Relaxed structures: WOSe

In WOSe, every Se atom was replaced by S or Te. Each began in the structure of WOSe, and the atoms and the lattice relaxed within its symmetry.

WOS (P-6m2), relaxed in rev-vdW-DF2 (VASP):
{"group": "P-6m2", "cell": {"a": 2.981, "c": 11.403}, "sites": [["O", "2g", 0, 0, 0.3946], ["S", "2i", "2/3", "1/3", 0.1445], ["W", "1c", "1/3", "2/3", 0], ["W", "1d", "1/3", "2/3", 0.5]]}

WOTe (P-6m2), relaxed in rev-vdW-DF2 (VASP):
{"group": "P-6m2", "cell": {"a": 3.125, "c": 12.33}, "sites": [["O", "2g", 0, 0, 0.4047], ["Te", "2i", "2/3", "1/3", 0.1638], ["W", "1c", "1/3", "2/3", 0], ["W", "1d", "1/3", "2/3", 0.5]]}

WOTe (P-6m2), held on the lattice of WOSe, relaxed in rev-vdW-DF2 (VASP):
{"group": "P-6m2", "cell": {"a": 3.032, "c": 11.848}, "sites": [["O", "2g", 0, 0, 0.4003], ["Te", "2i", "2/3", "1/3", 0.1749], ["W", "1c", "1/3", "2/3", 0], ["W", "1d", "1/3", "2/3", 0.5]]}
